Relaxed structures: Hf3Ni2Si3

Biaxial strain was applied to Hf3Ni2Si3 in the (001) plane. Positive strain is tensile. The atoms and the rest of the lattice relaxed, so that the only stress is the imposed one.

Hf3Ni2Si3 (Cmcm), relaxed in LDA (VASP):
{"group": "Cmcm", "cell": {"a": 3.785, "b": 9.664, "c": 12.735}, "sites": [["Hf", "4c", 0, 0.1343, 0.25], ["Hf", "8f", 0, 0.4269, 0.1178], ["Ni", "8f", 0, 0.2814, 0.59], ["Si", "4c", 0, 0.1596, 0.75], ["Si", "8f", 0, 0.113, 0.0404]]}

Hf3Ni2Si3 (Cmcm), +0.5% biaxial strain in the (001) plane, relaxed in LDA (VASP):
{"group": "Cmcm", "cell": {"a": 3.802, "b": 9.722, "c": 12.689}, "sites": [["Hf", "4c", 0, 0.1346, 0.75], ["Hf", "8f", 0, 0.4272, 0.6179], ["Ni", "8f", 0, 0.2813, 0.0891], ["Si", "4c", 0, 0.1601, 0.25], ["Si", "8f", 0, 0.1125, 0.5405]]}

Hf3Ni2Si3 (Cmcm), +1% biaxial strain in the (001) plane, relaxed in LDA (VASP):
{"group": "Cmcm", "cell": {"a": 3.821, "b": 9.77, "c": 12.647}, "sites": [["Hf", "4c", 0, 0.1351, 0.75], ["Hf", "8f", 0, 0.4274, 0.6179], ["Ni", "8f", 0, 0.2812, 0.0883], ["Si", "4c", 0, 0.1605, 0.25], ["Si", "8f", 0, 0.1121, 0.5406]]}

Hf3Ni2Si3 (Cmcm), +1.5% biaxial strain in the (001) plane, relaxed in LDA (VASP):
{"group": "Cmcm", "cell": {"a": 3.84, "b": 9.818, "c": 12.606}, "sites": [["Hf", "4c", 0, 0.1355, 0.75], ["Hf", "8f", 0, 0.4277, 0.618], ["Ni", "8f", 0, 0.2812, 0.0875], ["Si", "4c", 0, 0.161, 0.25], ["Si", "8f", 0, 0.1117, 0.5407]]}

Hf3Ni2Si3 (Cmcm), +1.5% biaxial strain in the (001) plane, other dimensions held, relaxed in LDA (VASP):
{"group": "Cmcm", "cell": {"a": 3.84, "b": 9.818, "c": 12.73}, "sites": [["Hf", "4c", 0, 0.1349, 0.75], ["Hf", "8f", 0, 0.4272, 0.6178], ["Ni", "8f", 0, 0.2813, 0.0884], ["Si", "4c", 0, 0.1608, 0.25], ["Si", "8f", 0, 0.1123, 0.5407]]}
